Relaxed structures: RuAsP

In RuAsP, every Ru atom was replaced by Fe or Os. Each began in the structure of RuAsP, and the atoms and the lattice relaxed within its symmetry.

RuAsP (P2/m), relaxed in HSE06 (VASP):
{"group": "P2/m", "cell": {"a": 5.246, "b": 2.914, "c": 6.03, "beta": 91.71}, "sites": [["As", "2m", 0.1705, 0, 0.6349], ["P", "2n", 0.3369, 0.5, 0.1254], ["Ru", "1a", 0, 0, 0], ["Ru", "1h", 0.5, 0.5, 0.5]]}

RuAsP (P2/m), relaxed in PBEsol (VASP):
{"group": "P2/m", "cell": {"a": 5.27, "b": 2.917, "c": 6.027, "beta": 91.92}, "sites": [["As", "2m", 0.1712, 0, 0.6371], ["P", "2n", 0.3365, 0.5, 0.1276], ["Ru", "1a", 0, 0, 0], ["Ru", "1h", 0.5, 0.5, 0.5]]}

RuAsP (P2/m), relaxed in SCAN+rVV10 (VASP):
{"group": "P2/m", "cell": {"a": 5.248, "b": 2.929, "c": 6.027, "beta": 91.65}, "sites": [["As", "2m", 0.1714, 0, 0.6355], ["P", "2n", 0.3366, 0.5, 0.1258], ["Ru", "1a", 0, 0, 0], ["Ru", "1h", 0.5, 0.5, 0.5]]}

FeAsP (P2/m), relaxed in PBEsol (VASP):
{"group": "P2/m", "cell": {"a": 5.089, "b": 2.769, "c": 5.756, "beta": 91.6}, "sites": [["As", "2m", 0.1794, 0, 0.6416], ["Fe", "1a", 0, 0, 0], ["Fe", "1h", 0.5, 0.5, 0.5], ["P", "2n", 0.3274, 0.5, 0.1327]]}

FeAsP (P2/m), relaxed in SCAN+rVV10 (VASP):
{"group": "P2/m", "cell": {"a": 5.069, "b": 2.769, "c": 5.769, "beta": 91.36}, "sites": [["As", "2m", 0.1789, 0, 0.6395], ["Fe", "1a", 0, 0, 0], ["Fe", "1h", 0.5, 0.5, 0.5], ["P", "2n", 0.3285, 0.5, 0.1307]]}

OsAsP (P2/m), relaxed in HSE06 (VASP):
{"group": "P2/m", "cell": {"a": 5.245, "b": 2.964, "c": 6.048, "beta": 91.78}, "sites": [["As", "2m", 0.1698, 0, 0.6349], ["Os", "1a", 0, 0, 0], ["Os", "1h", 0.5, 0.5, 0.5], ["P", "2n", 0.3364, 0.5, 0.1265]]}

OsAsP (P2/m), relaxed in PBEsol (VASP):
{"group": "P2/m", "cell": {"a": 5.268, "b": 2.964, "c": 6.052, "beta": 91.99}, "sites": [["As", "2m", 0.1704, 0, 0.6368], ["Os", "1a", 0, 0, 0], ["Os", "1h", 0.5, 0.5, 0.5], ["P", "2n", 0.3358, 0.5, 0.1284]]}

OsAsP (P2/m), relaxed in r2SCAN (VASP):
{"group": "P2/m", "cell": {"a": 5.265, "b": 2.996, "c": 6.068, "beta": 91.78}, "sites": [["As", "2m", 0.1706, 0, 0.6349], ["Os", "1a", 0, 0, 0], ["Os", "1h", 0.5, 0.5, 0.5], ["P", "2n", 0.3349, 0.5, 0.1271]]}

OsAsP (P2/m), relaxed in SCAN+rVV10 (VASP):
{"group": "P2/m", "cell": {"a": 5.224, "b": 2.973, "c": 6.022, "beta": 91.73}, "sites": [["As", "2m", 0.1711, 0, 0.6357], ["Os", "1a", 0, 0, 0], ["Os", "1h", 0.5, 0.5, 0.5], ["P", "2n", 0.3353, 0.5, 0.1272]]}

FeAsP (P2/m), held on the lattice of RuAsP, relaxed in HSE06 (VASP):
{"group": "P2/m", "cell": {"a": 5.246, "b": 2.914, "c": 6.031, "beta": 91.71}, "sites": [["As", "2m", 0.1799, 0, 0.6346], ["Fe", "1a", 0, 0, 0], ["Fe", "1h", 0.5, 0.5, 0.5], ["P", "2n", 0.3273, 0.5, 0.1242]]}

FeAsP (P2/m), held on the lattice of RuAsP, relaxed in PBEsol (VASP):
{"group": "P2/m", "cell": {"a": 5.27, "b": 2.917, "c": 6.027, "beta": 91.92}, "sites": [["As", "2m", 0.1818, 0, 0.6402], ["Fe", "1a", 0, 0, 0], ["Fe", "1h", 0.5, 0.5, 0.5], ["P", "2n", 0.324, 0.5, 0.1315]]}

FeAsP (P2/m), held on the lattice of RuAsP, relaxed in r2SCAN (VASP):
{"group": "P2/m", "cell": {"a": 5.275, "b": 2.952, "c": 6.058, "beta": 91.67}, "sites": [["As", "2m", 0.1805, 0, 0.6364], ["Fe", "1a", 0, 0, 0], ["Fe", "1h", 0.5, 0.5, 0.5], ["P", "2n", 0.3254, 0.5, 0.1275]]}

FeAsP (P2/m), held on the lattice of RuAsP, relaxed in SCAN+rVV10 (VASP):
{"group": "P2/m", "cell": {"a": 5.248, "b": 2.929, "c": 6.027, "beta": 91.65}, "sites": [["As", "2m", 0.1809, 0, 0.6366], ["Fe", "1a", 0, 0, 0], ["Fe", "1h", 0.5, 0.5, 0.5], ["P", "2n", 0.3262, 0.5, 0.1271]]}
